Trigonal MgTiSe3 from first principles

MgTiSe3 was built from MgTiO3 (R-3) by replacing O by Se.

How was it computed?
We optimised the atoms and lattice with plane-wave PBEsol in VASP, keeping the symmetry. We then ran the hybrid r2SCAN0 (VASP) on the result.

Computing times, on virtual CPUs of a shared server
Method | k-points | One run
PBEsol (VASP) | 5×5×5 | 6.2 min on 1 CPU
TPSS (VASP) | 5×5×5 | 18 min on 1 CPU
r2SCAN0 (VASP) | 3×3×3 | 8 min on 6 CPUs
One run is the wall time to compute the 10-atom cell from scratch, at fixed geometry with those k-points, plus any analysis of its bands, orbitals and charges, which differs between methods.

The r2SCAN0 k-mesh misses a band edge, which was reached by a step of 0.17 eV along the PBEsol bands. The thermal expansion is from quasi-harmonic theory to first order, for the perfect crystal. Against 85 measured crystals, PBEsol's mean coefficient was typically 8% off in insulators and 12% in metals, mostly too low, and one time in ten a quarter off or more. The phonons were computed in supercells, with k-meshes of their own. The learned potential's expansion is only a rough guide: typically 10% off PBEsol's, and at times a third or more.

What does the calculation predict?
Property | PBEsol | r2SCAN0
Band gap (eV) | 0.23 | 1.93
Formation energy (eV/atom) | −1.091 | n/a
Volume per atom (Å³) | 21.66 | n/a
Mean linear thermal expansion coefficient at 300 K (10⁻⁶/K) | 14.6 | n/a

What is known of its stability?
At 0 K, PBEsol finds no imaginary vibration at the zone centre.

Where are the atoms?
The crystal is trigonal (R-3). Its primitive cell in JSON:
{"lattice_angstrom": [[3.239, 1.87, 5.9602], [-3.239, 1.87, 5.9602], [0.0, -3.7401, 5.9602]], "species": ["Se", "Se", "Se", "Se", "Se", "Se", "Mg", "Mg", "Ti", "Ti"], "fractional": [[0.5788, 0.2255, 0.9384], [0.9384, 0.5788, 0.2255], [0.2255, 0.9384, 0.5788], [0.4212, 0.7745, 0.0616], [0.7745, 0.0616, 0.4212], [0.0616, 0.4212, 0.7745], [0.6525, 0.6525, 0.6525], [0.3475, 0.3475, 0.3475], [0.834, 0.834, 0.834], [0.166, 0.166, 0.166]]}